Monoclinic HfZrAs2P2 from first principles

The starting structure is that of ZrAs2 (Pnma), with half of the As replaced by P and half of the Zr replaced by Hf in one ordered arrangement.

How was it computed?
Structure relaxed by PBE in the program VASP. Relaxed separately: the machine-learned potential PET-MAD-S 1.6.

Computing times, on virtual CPUs of a shared server
Method | k-points | One run
PBE (VASP) | 5×10×4 | 3.8 min on 2 CPUs
SCAN (VASP) | 5×10×4 | 6.8 min on 4 CPUs
PET-MAD-S 1.6 | n/a | under 1 s on 1 CPU
One run is the wall time to compute the 12-atom cell from scratch, at fixed geometry with those k-points, plus any analysis of its bands, orbitals and charges, which differs between methods.

The density of states is a broadened average over interpolated bands, and can be 20% or more from the value at the Fermi level itself. The formation energy's elemental references include orthorhombic P.

What does the calculation predict?
Property | PBE | PET-MAD-S 1.6
Formation energy (eV/atom) | −0.872 | −0.950
Volume per atom (Å³) | 17.93 | 17.85
Bulk modulus (GPa) | n/a | 114
Density of states within 0.4 eV of E_F (states/eV per atom) | 0.17 | n/a

It has no band gap in PBE.

What is known of its stability?
At 0 K, PET-MAD-S 1.6 finds no imaginary vibration in a supercell of 48 atoms.

Where are the atoms?
The crystal is monoclinic (Pm). Its primitive cell in POSCAR format:
HfZrAs2P2
1.0
6.6772 0 0.0001
0 -3.6109 0
0.1055 0 -8.9216
P As Zr Hf
4 4 2 2
Direct
0.6052 0.5 0.9593
0.39 0 0.0376
0.5841 0.5 0.3519
0.9083 0 0.8561
0.1226 0.5 0.5409
0.8771 0 0.4552
0.4194 0 0.6475
0.09 0.5 0.1466
0.2213 0.5 0.8429
0.7643 0 0.1576
0.731 0.5 0.6713
0.2866 0 0.3333